Relaxed structures: PbHfO2S

Hydrostatic pressure was applied to PbHfO2S. The atoms and the lattice relaxed at each pressure.

PbHfO2S (P4/mmm), unstable to distortion according to a learned potential, relaxed in PBE (Quantum ESPRESSO):
{"group": "P4/mmm", "cell": {"a": 4.136, "c": 5.206}, "sites": [["Hf", "1d", 0.5, 0.5, 0.5], ["O", "2e", 0, 0.5, 0.5], ["Pb", "1a", 0, 0, 0], ["S", "1c", 0.5, 0.5, 0]]}

PbHfO2S (P4/mmm), at 5 GPa, relaxed in PBE (Quantum ESPRESSO):
{"group": "P4/mmm", "cell": {"a": 4.097, "c": 5.092}, "sites": [["Hf", "1d", 0.5, 0.5, 0.5], ["O", "2e", 0, 0.5, 0.5], ["Pb", "1a", 0, 0, 0], ["S", "1c", 0.5, 0.5, 0]]}

PbHfO2S (P4/mmm), at 10 GPa, relaxed in PBE (Quantum ESPRESSO):
{"group": "P4/mmm", "cell": {"a": 4.062, "c": 5.003}, "sites": [["Hf", "1d", 0.5, 0.5, 0.5], ["O", "2e", 0, 0.5, 0.5], ["Pb", "1a", 0, 0, 0], ["S", "1c", 0.5, 0.5, 0]]}

PbHfO2S (P4/mmm), at 15 GPa, relaxed in PBE (Quantum ESPRESSO):
{"group": "P4/mmm", "cell": {"a": 4.031, "c": 4.931}, "sites": [["Hf", "1d", 0.5, 0.5, 0.5], ["O", "2e", 0, 0.5, 0.5], ["Pb", "1a", 0, 0, 0], ["S", "1c", 0.5, 0.5, 0]]}
